Crystal record: TlAlF6 (R-3)

This crystal was modelled from TlGaF6 (R-3) by replacing Ga by Al.

How was it computed?
r2SCAN: meta-GGA DFT (VASP), gave the structure
HSE06: hybrid DFT (VASP), relaxed for itself
PBEsol: plane-wave DFT (GPAW), relaxed for itself

Computing times, on virtual CPUs of a shared Intel Xeon server
Method | k-points | One run
r2SCAN (VASP) | 6×6×6 | not given
PBEsol (GPAW) | 6×6×6 | 82 s on 2 CPUs
SCAN (GPAW) | 6×6×6 | 6.1 min on 2 CPUs
TASK (VASP) | 6×6×6 | not given
RS-DDH (VASP) | 4×4×4 | not given
HSE06 (VASP) | 3×3×3 | not given
RPA@r2SCAN (VASP) | n/a | not given
One run is the wall time to compute the 8-atom cell from scratch, at fixed geometry with those k-points, plus any analysis of its bands, orbitals and charges, which differs between methods. One run of RS-DDH (VASP) leaves out the run for its permittivity. Semilocal runs correct the energies, forces and stresses of HSE06 (VASP) for a coarse k-mesh, and a single run's time leaves them out. The RPA's time for a cell covers about twenty starts of its program, on the primitive cell and several k-meshes, which count as one run.

Spin-orbit coupling is left out of the properties listed below, though the crystal holds Tl. The HSE06 k-mesh is coarse, which can put its gap about 0.05 eV off.

Where are the atoms?
The crystal is trigonal (R-3). Its primitive cell in extended XYZ format, in Å:
8
Lattice="2.5153 1.4522 4.6109 -2.5153 1.4522 4.6109 0 -2.9044 4.6109" pbc="T T T"
F 1.474 0.02 5.871
F -1.474 -0.02 7.961
F -0.72 -1.287 5.871
F 0.72 1.287 7.961
F -0.755 1.267 5.871
F 0.755 -1.267 7.961
Al 0 0 6.916
Tl 0 0 0

Al has 6 F at 1.81 Å; Tl has 6 F at 2.17 Å.

What does the calculation predict?
Property | r2SCAN | HSE06 | PBEsol
Band gap (eV) | 3.90 | 5.49 | 3.29
Formation energy (eV/atom) | −2.929 | −2.789 | −2.643
Volume per atom (Å³) | 12.63 | 13.58 | 12.95
Bulk modulus (GPa) | 35 | 25 | 32
Harmonic-mean electron mass (m_e) | 0.704 | 0.677 | 0.658
Harmonic-mean hole mass (m_e) | n/a | 3.29 | n/a

In r2SCAN the gap is indirect; the valence edge is mainly F p; the conduction edge is mainly Tl s and F p. TASK in the program VASP disagrees on the harmonic-mean electron mass, giving 0.989 m_e. The hybrid RS-DDH in the program VASP disagrees on the band gap, giving 7.43 eV. TASK in the program GPAW has no result, as it didn't converge within the allowed steps.

What is known of its stability?
At 0 K, PBEsol finds no imaginary vibration at the zone centre. The RPA's numerical error is about 5 meV per atom in a crystal with a clear gap and 15 in one without, or at times three times that, so it doesn't resolve smaller differences. In RPA@r2SCAN (VASP), at the r2SCAN geometry, this crystal's formation energy from the elements is −2.822 eV/atom.